Relaxed structures: LiZn2GaO4

In LiZn2GaO4, every Ga atom was replaced by Al or Sc. Each began in the structure of LiZn2GaO4, and the atoms and the lattice relaxed within its symmetry.

LiZn2GaO4 (I-42m), relaxed in PBEsol (VASP):
{"group": "I-42m", "cell": {"a": 4.518, "c": 8.87}, "sites": [["Ga", "2b", 0, 0, 0.5], ["Li", "2a", 0, 0, 0], ["O", "8i", 0.2386, 0.2386, 0.6203], ["Zn", "4d", 0, 0.5, 0.25]]}

LiZn2GaO4 (I-42m), relaxed in LDA+U (Quantum ESPRESSO):
{"group": "I-42m", "cell": {"a": 4.461, "c": 8.793}, "sites": [["Ga", "2b", 0, 0, 0.5], ["Li", "2a", 0, 0, 0], ["O", "8i", 0.2403, 0.2403, 0.6195], ["Zn", "4d", 0, 0.5, 0.25]]}

LiZn2GaO4 (I-42m), relaxed in OFR2 (VASP):
{"group": "I-42m", "cell": {"a": 4.509, "c": 8.865}, "sites": [["Ga", "2b", 0, 0, 0.5], ["Li", "2a", 0, 0, 0], ["O", "8i", 0.2392, 0.2392, 0.62], ["Zn", "4d", 0, 0.5, 0.25]]}

LiZn2AlO4 (I-42m), relaxed in PBEsol (VASP):
{"group": "I-42m", "cell": {"a": 4.494, "c": 8.673}, "sites": [["Al", "2b", 0, 0, 0.5], ["Li", "2a", 0, 0, 0], ["O", "8i", 0.2301, 0.2301, 0.6168], ["Zn", "4d", 0, 0.5, 0.25]]}

LiZn2AlO4 (I-42m), relaxed in OFR2 (VASP):
{"group": "I-42m", "cell": {"a": 4.485, "c": 8.658}, "sites": [["Al", "2b", 0, 0, 0.5], ["Li", "2a", 0, 0, 0], ["O", "8i", 0.2307, 0.2307, 0.6164], ["Zn", "4d", 0, 0.5, 0.25]]}

LiZn2ScO4 (I-42m), relaxed in PBEsol (VASP):
{"group": "I-42m", "cell": {"a": 4.554, "c": 9.19}, "sites": [["Li", "2a", 0, 0, 0], ["O", "8i", 0.2499, 0.2499, 0.1256], ["Sc", "2b", 0, 0, 0.5], ["Zn", "4d", 0, 0.5, 0.25]]}

LiZn2ScO4 (I-42m), relaxed in LDA+U (Quantum ESPRESSO):
{"group": "I-42m", "cell": {"a": 4.492, "c": 9.137}, "sites": [["Li", "2a", 0, 0, 0], ["O", "8i", 0.2485, 0.2485, 0.1246], ["Sc", "2b", 0, 0, 0.5], ["Zn", "4d", 0, 0.5, 0.25]]}

LiZn2ScO4 (I-42m), relaxed in OFR2 (VASP):
{"group": "I-42m", "cell": {"a": 4.549, "c": 9.164}, "sites": [["Li", "2a", 0, 0, 0], ["O", "8i", 0.2489, 0.2489, 0.1253], ["Sc", "2b", 0, 0, 0.5], ["Zn", "4d", 0, 0.5, 0.25]]}

LiZn2ScO4 (I-42m), held on the lattice of LiZn2GaO4, relaxed in PBEsol (VASP):
{"group": "I-42m", "cell": {"a": 4.518, "c": 8.87}, "sites": [["Li", "2a", 0, 0, 0], ["O", "8i", 0.2457, 0.2457, 0.1245], ["Sc", "2b", 0, 0, 0.5], ["Zn", "4d", 0, 0.5, 0.25]]}

LiZn2ScO4 (I-42m), held on the lattice of LiZn2GaO4, relaxed in r2SCAN (VASP):
{"group": "I-42m", "cell": {"a": 4.515, "c": 8.894}, "sites": [["Li", "2a", 0, 0, 0], ["O", "8i", 0.2445, 0.2445, 0.1245], ["Sc", "2b", 0, 0, 0.5], ["Zn", "4d", 0, 0.5, 0.25]]}

LiZn2ScO4 (I-42m), held on the lattice of LiZn2GaO4, relaxed in OFR2 (VASP):
{"group": "I-42m", "cell": {"a": 4.509, "c": 8.865}, "sites": [["Li", "2a", 0, 0, 0], ["O", "8i", 0.2447, 0.2447, 0.1242], ["Sc", "2b", 0, 0, 0.5], ["Zn", "4d", 0, 0.5, 0.25]]}
